Trigonal Ag3AlO3 from first principles

Ag3AlO3 was derived from Ag3BO3 (R32) by replacing B by Al.

The geometry is from r2SCAN (VASP, 520 eV cutoff) under symmetry constraints. Values from PBEsol (VASP) and the machine-learned potential SevenNet-0 follow a separate relaxation.

Computing times, on virtual CPUs of a shared Intel Xeon server
Method | k-points | One run
r2SCAN (VASP) | 13×13×13 | 76 s on 16 CPUs
PBEsol (VASP) | 13×13×13 | 2.3 min on 2 CPUs
r2SCAN+rVV10 (VASP) | 13×13×13 | 4.7 min on 4 CPUs
SevenNet-0 | n/a | under 1 s on 1 CPU
One run is the wall time to compute the 7-atom cell from scratch, at fixed geometry with those k-points, plus any analysis of its bands, orbitals and charges, which differs between methods.

A machine-learned potential finds that this structure, once disturbed, distorts and gains at least 236 meV per atom. The density of states is a broadened average over interpolated bands, and can be 20% or more from the value at the Fermi level itself. A review of the runs doubts the density of states from r2SCAN (VASP) and r2SCAN+rVV10 (VASP), as the average over energy may be far from the value at the Fermi level itself, and can even change the other way.

Trigonal, R32 (No. 155, hexagonal axes), with a = 10.665 Å, c = 3.177 Å
Al 3a (0, 0, 0)
O 9d (0, 0.1589, 0)
Ag 9d (0, 0.5186, 0)

Formation energy (eV/atom): r2SCAN gives −0.901, PBEsol gives −0.758, SevenNet-0 gives −0.811
Volume per atom (Å³): r2SCAN gives 14.90, PBEsol gives 14.21, SevenNet-0 gives 15.23
Density of states at E_F (states/eV per atom): r2SCAN gives 0.35, PBEsol gives 0.49

It has no band gap in r2SCAN, and the states at the Fermi level are mainly Ag d and O p.

At 0 K, SevenNet-0 finds it unstable, with imaginary vibration at the zone centre (down to 98i cm⁻¹).